Relaxed structures: MnNbC2

Films of MnNbC2 with (10-10) faces were cut to different thicknesses. Each has the bulk's composition, and bare surfaces. Indices refer to the conventional cell of the ordered crystal (P63/mmc). The in-plane lattice was held at the bulk's, and all atoms relaxed.

The (10-10) surface of MnNbC2 (P63/mmc), 4.9 Å film, relaxed in PBEsol (Quantum ESPRESSO) (doubtful):
16
Lattice="2.8195 0 0 0 10.9966 0 0 0 17.0715" pbc="T T F"
C 0 1.592 6.781
C 0 3.907 6.781
Nb 1.41 0.109 7.237
Nb 1.41 5.389 7.237
Mn 1.41 2.749 7.437
Mn 1.41 8.247 7.512
C 0 6.968 8.014
C 0 9.527 8.014
C 1.41 1.47 9.058
C 1.41 4.028 9.058
Mn 0 2.749 9.559
Mn 0 8.247 9.635
Nb 0 5.608 9.834
Nb 0 10.887 9.834
C 1.41 7.09 10.291
C 1.41 9.405 10.291

The (10-10) surface of MnNbC2 (P63/mmc), 7.3 Å film, relaxed in PBEsol (Quantum ESPRESSO) (doubtful):
24
Lattice="2.8195 0 0 0 10.9966 0 0 0 19.5144" pbc="T T F"
C 0 1.584 6.746
C 0 3.914 6.746
Nb 1.41 0.082 7.196
Nb 1.41 5.416 7.196
Mn 1.41 2.749 7.423
Mn 1.41 8.247 7.58
C 0 6.975 8.03
C 0 9.52 8.03
C 1.41 1.528 8.977
C 1.41 3.971 8.977
Nb 0 0 9.757
Mn 0 2.749 9.76
Nb 0 5.498 9.757
Mn 0 8.247 9.754
C 1.41 7.026 10.537
C 1.41 9.469 10.537
C 0 1.476 11.484
C 0 4.022 11.484
Mn 1.41 2.749 11.935
Mn 1.41 8.247 12.091
Nb 1.41 5.581 12.319
Nb 1.41 10.914 12.319
C 0 7.082 12.768
C 0 9.412 12.768

The (10-10) surface of MnNbC2 (P63/mmc), 9.8 Å film, relaxed in PBEsol (Quantum ESPRESSO) (doubtful):
32
Lattice="2.8195 0 0 0 10.9966 0 0 0 21.9574" pbc="T T F"
C 0 2.011 6.421
C 0 3.488 6.421
Nb 1.41 0.162 7.052
Nb 1.41 5.336 7.052
Mn 1.41 2.749 7.504
C 0 6.889 7.486
C 0 9.606 7.486
Mn 1.41 8.247 7.897
C 1.41 1.438 8.879
C 1.41 4.061 8.879
Nb 0 5.612 9.634
Nb 0 10.882 9.634
Mn 0 2.749 9.68
Mn 0 8.247 10.113
C 1.41 6.995 10.709
C 1.41 9.5 10.709
C 0 1.497 11.248
C 0 4.002 11.248
Mn 1.41 2.749 11.844
Nb 1.41 0.114 12.324
Nb 1.41 5.384 12.324
Mn 1.41 8.247 12.277
C 0 6.936 13.078
C 0 9.559 13.078
Mn 0 2.749 14.06
C 1.41 1.391 14.472
C 1.41 4.107 14.472
Mn 0 8.247 14.453
Nb 0 5.661 14.905
Nb 0 10.834 14.905
C 1.41 7.509 15.537
C 1.41 8.986 15.537

The (10-10) surface of MnNbC2 (P63/mmc), 12.2 Å film, relaxed in PBEsol (Quantum ESPRESSO) (doubtful):
40
Lattice="2.8195 0 0 0 10.9966 0 0 0 24.4003" pbc="T T F"
C 0 1.577 6.748
C 0 3.921 6.748
Nb 1.41 0.075 7.192
Nb 1.41 5.423 7.192
Mn 1.41 2.749 7.427
Mn 1.41 8.247 7.548
C 0 6.994 8.044
C 0 9.501 8.044
C 1.41 1.537 8.978
C 1.41 3.961 8.978
Nb 0 5.511 9.732
Nb 0 10.984 9.732
Mn 0 2.749 9.771
Mn 0 8.247 9.761
C 1.41 7.069 10.557
C 1.41 9.426 10.557
C 0 1.573 11.401
C 0 3.926 11.401
Nb 1.41 0 12.2
Mn 1.41 2.749 12.209
Nb 1.41 5.498 12.2
Mn 1.41 8.247 12.191
C 0 7.071 12.999
C 0 9.424 12.999
C 1.41 1.571 13.843
C 1.41 3.928 13.843
Mn 0 2.749 14.639
Mn 0 8.247 14.629
Nb 0 0.012 14.668
Nb 0 5.486 14.668
C 1.41 7.036 15.422
C 1.41 9.459 15.422
C 0 1.495 16.357
C 0 4.003 16.357
Mn 1.41 2.749 16.852
Mn 1.41 8.247 16.973
Nb 1.41 5.574 17.208
Nb 1.41 10.921 17.208
C 0 7.076 17.653
C 0 9.419 17.653
